Relaxed structures: FeCoNi

Superlattices of FeCoNi and FeCoPt were built with (001) interfaces. Each has n planes of Ni and then n of Pt, and n was varied. Each stands free: its atoms and lattice relaxed, so the two kinds of layer share one in-plane lattice. The two pure crystals are given unstrained, in the same structure.

Fe2Co2NiPt (P4mm), 2 + 2 superlattice, spin-polarized, relaxed in PBEsol (VASP):
{"group": "P4mm", "cell": {"a": 2.577, "c": 20.978}, "sites": [["Co", "1a", 0, 0, 0.3324], ["Co", "1a", 0, 0, 0.8317], ["Co", "1b", 0.5, 0.5, 0.0697], ["Co", "1b", 0.5, 0.5, 0.5944], ["Fe", "1a", 0, 0, 0.5144], ["Fe", "1a", 0, 0, 0.9898], ["Fe", "1b", 0.5, 0.5, 0.2517], ["Fe", "1b", 0.5, 0.5, 0.7526], ["Ni", "1a", 0, 0, 0.6719], ["Ni", "1b", 0.5, 0.5, 0.9095], ["Pt", "1a", 0, 0, 0.1597], ["Pt", "1b", 0.5, 0.5, 0.4221]]}
